Magnetic moments of CuNiV2O7 (C2)

The starting structure is that of CuZnV2O7 (C2), with Zn replaced by Ni.

VASP relaxed the atoms and the lattice in PBE+U, with PBE PAW potentials (O, V_pv, Ni_pv, Cu), a 520 eV cutoff, Gaussian smearing of 0.05 eV, U = 3.25 eV on V d, U = 6.2 eV on Ni d and 4×4×3 k-points along the computed cell's own vectors. r2SCAN was run once at that geometry, with no U, from the same starting spins. The spins are collinear and spin–orbit coupling is left out, so no moment has an orbital part. An atom's moment is the part within a sphere round it, so the atoms' moments needn't add up to the cell's. In a test, such moments on V to Ni lay typically 0.2 to 0.4 μB from measured ordered moments. In a test, a search of spin orders like the one below ended with antiparallel spins for three in four known antiferromagnets, and with parallel ones for seven in eight ferromagnets.

Computing times, on virtual CPUs of a shared Intel Xeon server
Method | k-points | Work | Runs | Total CPU time
PBE+U (VASP) | 4×4×3 | 1 cell of 22 atoms, relaxed | 14 | 21 h
r2SCAN (VASP) | 4×4×3 | 1 cell of 22 atoms, fixed geometry | 1 | 1.9 h
A total includes any relaxation, mostly from another method's geometry, and further runs for band edges, spin states, other properties or references, whose cells and meshes can differ.

The PBE+U formation energy is against the pure elements, each relaxed by the same method but with no U on V or Ni. It includes the fitted corrections of Wang et al. (2021) that the Materials Project uses: −0.687 eV for each O, −1.700 eV for each V and −2.541 eV for each Ni. In a test on known compounds, such values lay typically 0.05 eV per atom from measured enthalpies, and over 0.18 in one case of ten. It doesn't show whether the crystal is stable against other compounds.

The crystal is monoclinic (C2). Its 22-atom cell in POSCAR format:
CuNiV2O7
1.0
3.9014 -4.0836 0.011
3.9014 4.0836 0.011
-3.5921 0 9.6288
O V Ni Cu
14 4 2 2
Direct
0.7847 0.9764 0.6463
0.0236 0.2153 0.3537
0.2018 0.0262 0.8501
0.9738 0.7982 0.1499
0.5058 0.0075 0.3739
0.9925 0.4942 0.6261
0.4876 0.9742 0.1174
0.0258 0.5124 0.8826
0.3658 0.6342 0.5
0.6416 0.3584 0
0.3215 0.1367 0.6149
0.8633 0.6785 0.3851
0.6689 0.859 0.8826
0.141 0.3311 0.1174
0.4987 0.9476 0.536
0.0524 0.5013 0.464
0.4966 0.049 0.9617
0.951 0.5034 0.0383
0.91 0.7612 0.7714
0.2388 0.09 0.2286
0.1193 0.2647 0.7358
0.7353 0.8807 0.2642

Spin moments in μB, in the same order of atoms:
PBE+U: 0.01 −0.01 −0.04 0.04 0.07 −0.07 0.04 −0.04 0.00 0.00 −0.04 0.04 0.02 −0.02 −0.01 0.01 0.01 −0.01 1.79 −1.79 −0.58 0.58
r2SCAN: 0.02 −0.02 −0.01 0.01 0.04 −0.04 0.02 −0.02 0.00 0.00 −0.04 0.04 0.03 −0.03 0.01 −0.01 0.01 −0.01 1.66 −1.66 −0.65 0.65

Net spin moment of the 22-atom cell: PBE+U gives 0.00 μB, r2SCAN gives 0.01 μB
Formation energy: PBE+U gives −1.887 eV/atom
Volume: PBE+U gives 13.96 Å³ per atom

In PBE+U the state given has antiparallel spins that cancel, and a gap at the computed k-points. Its spins started with sizes of 1 μB on Ni and 1 μB on Cu. The crystal was first relaxed from a start with parallel spins, and two other patterns of signs were then tried at that geometry. The lower lay 4 meV per atom of Cu or Ni below the first state, so it was relaxed in its turn and is the one given. The first had parallel spins, with a net moment of 6.00 μB for this cell. So small a difference leaves the true order open. The relaxation kept the symmetry of the atoms and their starting spins. Any distortions of under 0.02 Å were then averaged out.